Relaxed structures: TaNb4N5

Hydrostatic pressure was applied to TaNb4N5. The atoms and the lattice relaxed at each pressure.

TaNb4N5 (R-3m), at 3 GPa, relaxed in PBE (VASP):
{"group": "R-3m", "cell": {"a": 3.121, "c": 38.007}, "sites": [["N", "3a", 0, 0, 0], ["N", "6c", 0, 0, 0.199], ["N", "6c", 0, 0, 0.4], ["Nb", "6c", 0, 0, 0.0999], ["Nb", "6c", 0, 0, 0.3002], ["Ta", "3b", 0, 0, 0.5]]}

TaNb4N5 (R-3m), at 6 GPa, relaxed in PBE (VASP):
{"group": "R-3m", "cell": {"a": 3.112, "c": 37.906}, "sites": [["N", "3a", 0, 0, 0], ["N", "6c", 0, 0, 0.199], ["N", "6c", 0, 0, 0.3999], ["Nb", "6c", 0, 0, 0.0999], ["Nb", "6c", 0, 0, 0.3003], ["Ta", "3b", 0, 0, 0.5]]}

TaNb4N5 (R-3m), at 12 GPa, relaxed in PBE (VASP):
{"group": "R-3m", "cell": {"a": 3.095, "c": 37.676}, "sites": [["N", "3a", 0, 0, 0], ["N", "6c", 0, 0, 0.1991], ["N", "6c", 0, 0, 0.3999], ["Nb", "6c", 0, 0, 0.0999], ["Nb", "6c", 0, 0, 0.3002], ["Ta", "3b", 0, 0, 0.5]]}
